Relaxed structures: Ti2CrPt9

Biaxial strain was applied to Ti2CrPt9 in the (110) plane. Positive strain is tensile. The atoms and the rest of the lattice relaxed, so that the only stress is the imposed one.

Ti2CrPt9 (P4/mmm), -1% biaxial strain in the (110) plane, spin-polarized, relaxed in PBEsol (VASP):
{"group": "Cmmm", "cell": {"a": 5.443, "b": 5.544, "c": 11.551}, "sites": [["Cr", "2a", 0, 0, 0], ["Pt", "2b", 0, 0.5, 0], ["Pt", "4f", 0.25, 0.25, 0.5], ["Pt", "4l", 0, 0.5, 0.3338], ["Pt", "8m", 0.25, 0.25, 0.1683], ["Ti", "4k", 0, 0, 0.3296]]}

Ti2CrPt9 (P4/mmm), -2% biaxial strain in the (110) plane, spin-polarized, relaxed in PBEsol (VASP):
{"group": "Cmmm", "cell": {"a": 5.388, "b": 5.6, "c": 11.435}, "sites": [["Cr", "2a", 0, 0, 0], ["Pt", "2b", 0, 0.5, 0], ["Pt", "4f", 0.25, 0.25, 0.5], ["Pt", "4l", 0, 0.5, 0.3337], ["Pt", "8m", 0.25, 0.25, 0.1681], ["Ti", "4k", 0, 0, 0.3297]]}

Ti2CrPt9 (P4/mmm), -3% biaxial strain in the (110) plane, spin-polarized, relaxed in PBEsol (VASP):
{"group": "Cmmm", "cell": {"a": 5.333, "b": 5.666, "c": 11.318}, "sites": [["Cr", "2a", 0, 0, 0], ["Pt", "2b", 0, 0.5, 0], ["Pt", "4f", 0.25, 0.25, 0.5], ["Pt", "4l", 0, 0.5, 0.3336], ["Pt", "8m", 0.25, 0.25, 0.1679], ["Ti", "4k", 0, 0, 0.3297]]}

Ti2CrPt9 (P4/mmm), -3% biaxial strain in the (110) plane, other dimensions held, spin-polarized, relaxed in PBEsol (VASP):
{"group": "Cmmm", "cell": {"a": 5.333, "b": 5.498, "c": 11.318}, "sites": [["Cr", "2a", 0, 0, 0], ["Pt", "2b", 0, 0.5, 0], ["Pt", "4f", 0.25, 0.25, 0.5], ["Pt", "4l", 0, 0.5, 0.3335], ["Pt", "8m", 0.25, 0.25, 0.1676], ["Ti", "4k", 0, 0, 0.33]]}
